Relaxed structures: BiNbO4

The amount of Pt in BiNbO4 was varied, by putting it in place of one Bi atom (7-fold site) in cells of 48 and 24 atoms. In each cell the atoms and the lattice relaxed.

Pt substituting for Bi (7-fold site) in BiNbO4 (P-1), 12.5% Pt, spin-polarized, relaxed in HSE06 (doubtful: the result may have an error that comes from the set-up or the analysis):
48
Lattice="5.5386 7.4212 -0.0143 5.5299 -1.949 -7.7405 -5.5518 -1.3966 -7.8538" pbc="T T T"
Bi 1.185 -1.925 -14.624
O 5.882 3.534 -14.259
O 2.362 0.438 -13.851
O -0.3 -1.572 -12.981
Bi 4.071 3.88 -12.762
O 1.862 2.578 -12.152
O 3.801 -0.033 -11.348
O 5.711 3.912 -10.491
Nb 1.509 2.775 -10.375
O 2.776 4.566 -10.369
Nb 7.062 2.405 -10.243
O 0.282 1.446 -10.053
O 8.299 4.274 -10.149
Pt 1.301 -1.949 -9.899
O 5.875 1.049 -9.929
O 3.238 2.144 -9.625
O -0.338 -1.143 -9.306
Nb -1.392 0.631 -9.258
Nb 4.059 0.332 -9.219
O 5.156 -1.373 -9.094
O 2.458 -0.565 -9.123
O -2.948 -0.442 -8.931
Bi 4.187 4.2 -8.814
O 1.173 3.384 -8.207
O 6.605 3.036 -8.114
O -1.01 0.99 -7.533
O 4.252 0.737 -7.445
Bi 1.203 -0.257 -6.714
O 8.475 4.593 -6.708
O 3.001 4.714 -6.677
Nb 6.948 3.47 -6.386
Nb 1.395 3.691 -6.417
O 5.818 5.208 -6.382
O 2.304 2.022 -5.999
O -0.353 3.029 -5.754
O 5.2 2.705 -5.604
O -2.683 -0.162 -5.53
Nb 4.02 1.315 -5.293
Nb -1.547 1.607 -5.344
O 2.687 -0.461 -5.162
O -0.159 0.164 -5.094
Bi 4.074 5.548 -4.993
O 1.845 4.211 -4.291
O 3.619 1.532 -3.507
Bi 1.538 0.268 -2.916
O 5.771 5.657 -2.713
O 3.178 3.676 -1.767
Bi 4.479 6.024 -0.943

Pt substituting for Bi (7-fold site) in BiNbO4 (P-1), 12.5% Pt, spin-polarized, relaxed in r2SCAN (doubtful: the result may have an error that comes from the set-up or the analysis):
48
Lattice="5.5502 7.429 -0.0136 5.5431 -1.9529 -7.6996 -5.5548 -1.4051 -7.8036" pbc="T T T"
Bi 1.195 -1.926 -14.575
O 5.898 3.536 -14.184
O 2.372 0.42 -13.802
O -0.284 -1.572 -12.848
Bi 4.104 3.877 -12.646
O 1.903 2.569 -12.102
O 3.781 -0.042 -11.264
O 5.734 3.904 -10.486
Nb 1.52 2.767 -10.308
O 2.798 4.562 -10.301
Nb 7.074 2.401 -10.184
O 8.343 4.281 -10.133
O 0.294 1.414 -10.014
Pt 1.312 -1.958 -9.866
O 5.896 1.019 -9.898
O 3.253 2.137 -9.552
O -0.337 -1.154 -9.253
Nb 4.072 0.318 -9.169
Nb -1.392 0.626 -9.2
O 5.177 -1.383 -9.026
O 2.457 -0.583 -9.047
O -2.946 -0.449 -8.828
Bi 4.211 4.207 -8.718
O 1.153 3.367 -8.176
O 6.6 3.029 -8.1
O -0.963 0.996 -7.46
O 4.276 0.736 -7.373
Bi 1.211 -0.241 -6.695
O 8.497 4.611 -6.709
O 3.014 4.712 -6.673
Nb 6.968 3.489 -6.356
Nb 1.397 3.686 -6.367
O 5.824 5.216 -6.374
O 2.296 2.005 -5.966
O -0.365 3.056 -5.695
O 5.209 2.735 -5.559
O -2.68 -0.172 -5.505
Nb 4.044 1.315 -5.257
Nb -1.551 1.598 -5.315
O 2.685 -0.464 -5.105
O -0.145 0.166 -5.025
Bi 4.087 5.542 -4.941
O 1.887 4.207 -4.288
O 3.602 1.553 -3.46
Bi 1.529 0.257 -2.931
O 5.78 5.657 -2.735
O 3.193 3.702 -1.726
Bi 4.484 6.019 -0.908

Pt substituting for Bi (7-fold site) in BiNbO4 (P-1), 25% Pt, spin-polarized, relaxed in HSE06 (doubtful: the result may have an error that comes from the set-up or the analysis):
24
Lattice="5.5877 -0.3323 0.065 -0.0798 7.7224 -0.0767 0.006 1.6723 7.7959" pbc="T T T"
O 4.338 2.35 0.27
O 2.985 6.517 1.016
Bi 1.19 1.442 1.076
O 0.302 7.171 1.309
Nb 1.356 5.395 1.357
O 2.362 3.776 1.78
O 5.237 4.333 2.042
O 2.801 1.226 2.451
Nb 3.99 2.967 2.5
O 5.321 1.481 2.67
Bi 4.028 7.271 2.8
O 1.836 5.937 3.448
O 3.811 3.308 4.229
O 0.215 7.614 5.084
Nb 1.568 6.048 5.25
O 2.776 7.879 5.32
O 0.289 4.776 5.594
Pt 1.335 1.395 5.735
O 3.216 5.371 5.935
Nb 4.161 3.645 6.317
O 5.153 1.88 6.412
O 2.469 2.697 6.509
Bi 4.217 7.604 6.91
O 1.21 6.667 7.397

Pt substituting for Bi (7-fold site) in BiNbO4 (P-1), 25% Pt, spin-polarized, relaxed in PBEsol (doubtful: the result may have an error that comes from the set-up or the analysis):
24
Lattice="5.5181 -0.3015 0.0338 -0.0347 7.7261 -0.1738 -0.0324 1.5741 7.6608" pbc="T T T"
O 4.411 2.428 0.263
O 2.957 6.419 0.874
Bi 1.129 1.453 0.979
O 0.283 7.151 1.186
Nb 1.331 5.368 1.29
O 2.254 3.673 1.613
O 5.112 4.428 1.998
O 2.782 1.205 2.327
Nb 3.935 2.955 2.389
O 5.279 1.533 2.667
Bi 4.023 7.255 2.71
O 1.913 5.865 3.282
O 3.657 3.341 4.133
O 0.219 7.526 4.779
Nb 1.536 6 5.102
O 2.791 7.849 5.086
O 0.298 4.675 5.363
Pt 1.306 1.314 5.628
O 3.219 5.412 5.892
Nb 4.105 3.583 6.145
O 5.158 1.889 6.247
O 2.446 2.644 6.396
Bi 4.241 7.453 6.748
O 1.029 6.563 7.152

Pt substituting for Bi (7-fold site) in BiNbO4 (P-1), 25% Pt, spin-polarized, relaxed in r2SCAN (doubtful: the result may have an error that comes from the set-up or the analysis):
24
Lattice="5.5882 -0.3274 0.0572 -0.0724 7.7299 -0.0795 -0.003 1.6706 7.7482" pbc="T T T"
O 4.376 2.363 0.295
O 2.982 6.518 0.98
Bi 1.171 1.468 1.054
Nb 1.348 5.408 1.346
O 0.288 7.183 1.28
O 2.333 3.755 1.739
O 5.213 4.374 2.044
O 2.796 1.221 2.433
Nb 3.981 2.969 2.481
O 5.328 1.503 2.701
Bi 4.033 7.277 2.81
O 1.87 5.936 3.398
O 3.752 3.334 4.221
O 0.226 7.613 4.995
Nb 1.573 6.045 5.218
O 2.804 7.89 5.252
O 0.303 4.743 5.528
Pt 1.341 1.394 5.677
O 3.235 5.4 5.927
Nb 4.166 3.638 6.272
O 5.163 1.888 6.363
O 2.467 2.695 6.495
Bi 4.237 7.599 6.884
O 1.166 6.664 7.318
